Computed properties of MgHgH3F (Amm2)

The starting structure is that of MgH2 (P4_2/mnm), with 1/2 of the Mg replaced by Hg and 1/4 of the H replaced by F in one ordered arrangement.

How was it computed?
PBEsol: plane-wave DFT, gave the structure
HSE06+D3(BJ): hybrid DFT, at the PBEsol geometry
PET-MAD-S 1.6: machine-learned potential, relaxed for itself

Computing times, on virtual CPUs of a shared Intel Xeon (Granite Rapids) server
Method | k-points | One run
PBEsol | 13×8×8 | 53 s on 1 CPU
r2SCAN | 13×8×8 | 47 s on 1 CPU
HSE06+D3(BJ) | 7×5×5 | 3 min on 1 CPU
PET-MAD-S 1.6 | n/a | under 1 s on 1 CPU
One run is the wall time to compute the 6-atom cell from scratch, at fixed geometry with those k-points, plus any analysis of its bands, orbitals and charges, which differs between methods.

A machine-learned potential finds that this structure, once disturbed, distorts and gains at least 116 meV per atom. Spin-orbit coupling is left out of the properties listed below, though the crystal holds Hg.

What does the calculation predict?
Property | Method and value
Band gap (eV) | PBEsol gives 0.06, HSE06+D3(BJ) gives 1.16
Formation energy (eV/atom) | PBEsol gives −0.551, PET-MAD-S 1.6 gives −0.578
Volume per atom (Å³) | PBEsol gives 11.90, PET-MAD-S 1.6 gives 11.98
Highest TO phonon at Γ (cm⁻¹) | PBEsol gives 1458, PET-MAD-S 1.6 gives 1441

What is known of its stability?
At 0 K, PBEsol finds it unstable, with imaginary vibration at the zone centre (down to 903i cm⁻¹).

Where are the atoms?
The crystal is orthorhombic, Amm2 (No. 38), with a = 3.072 Å, b = 6.518 Å, c = 7.134 Å. Its sites are H 2a (0, 0, 0.695), 4e (1/2, 0.196, 0.022); F 2a (0, 0, 0.329); Mg 2b (1/2, 0, 0.486); Hg 2a (0, 0, 0.947). Mg has 2 F at 1.90 and 4 H at 2.00 to 2.14 Å; Hg has 5 H at 1.79 to 2.07 Å.